Relaxed structures: CdHg2S2Se

In CdHg2S2Se, every Cd atom was replaced by Mg, Zn or Pb. Each began in the structure of CdHg2S2Se, and the atoms and the lattice relaxed within its symmetry.

CdHg2S2Se (C2), relaxed in r2SCAN+rVV10 (VASP):
{"group": "C2", "cell": {"a": 7.029, "b": 4.275, "c": 9.731, "beta": 94.66}, "sites": [["Cd", "2b", 0, 0.6327, 0.5], ["Hg", "4c", 0.1518, 0.1481, 0.175], ["S", "4c", 0.2365, 0.2746, 0.6532], ["Se", "2a", 0, 0.5219, 0]]}

CdHg2S2Se (C2), relaxed in rev-vdW-DF2 (VASP):
{"group": "C2", "cell": {"a": 7.087, "b": 4.275, "c": 9.709, "beta": 93.98}, "sites": [["Cd", "2b", 0, 0.6268, 0.5], ["Hg", "4c", 0.1563, 0.1526, 0.1746], ["S", "4c", 0.2351, 0.2679, 0.6541], ["Se", "2a", 0, 0.5322, 0]]}

MgHg2S2Se (C2), relaxed in rev-vdW-DF2 (VASP):
{"group": "C2", "cell": {"a": 6.902, "b": 4.201, "c": 9.808, "beta": 96.42}, "sites": [["Hg", "4c", 0.1641, 0.1388, 0.1773], ["Mg", "2b", 0, 0.6547, 0.5], ["S", "4c", 0.2271, 0.2726, 0.6399], ["Se", "2a", 0, 0.5224, 0]]}

ZnHg2S2Se (C2), relaxed in rev-vdW-DF2 (VASP):
{"group": "C2", "cell": {"a": 6.609, "b": 4.406, "c": 9.529, "beta": 94.65}, "sites": [["Hg", "4c", 0.1421, 0.1539, 0.1832], ["S", "4c", 0.2465, 0.2851, 0.6386], ["Se", "2a", 0, 0.5322, 0], ["Zn", "2b", 0, 0.5898, 0.5]]}

PbHg2S2Se (C2), relaxed in rev-vdW-DF2 (VASP):
{"group": "C2", "cell": {"a": 7.383, "b": 4.262, "c": 10.027, "beta": 98.14}, "sites": [["Hg", "4c", 0.1709, 0.135, 0.1675], ["Pb", "2b", 0, 0.7048, 0.5], ["S", "4c", 0.1937, 0.2531, 0.6669], ["Se", "2a", 0, 0.5191, 0]]}

PbHg2S2Se (C2), held on the lattice of CdHg2S2Se, relaxed in r2SCAN+rVV10 (VASP):
{"group": "C2", "cell": {"a": 7.029, "b": 4.275, "c": 9.731, "beta": 94.66}, "sites": [["Hg", "4c", 0.1695, 0.1373, 0.1681], ["Pb", "2b", 0, 0.7005, 0.5], ["S", "4c", 0.181, 0.25, 0.6715], ["Se", "2a", 0, 0.5248, 0]]}

PbHg2S2Se (C2), held on the lattice of CdHg2S2Se, relaxed in rev-vdW-DF2 (VASP):
{"group": "C2", "cell": {"a": 7.087, "b": 4.275, "c": 9.709, "beta": 93.98}, "sites": [["Hg", "4c", 0.1707, 0.1419, 0.1681], ["Pb", "2b", 0, 0.694, 0.5], ["S", "4c", 0.1791, 0.2408, 0.6724], ["Se", "2a", 0, 0.5406, 0]]}
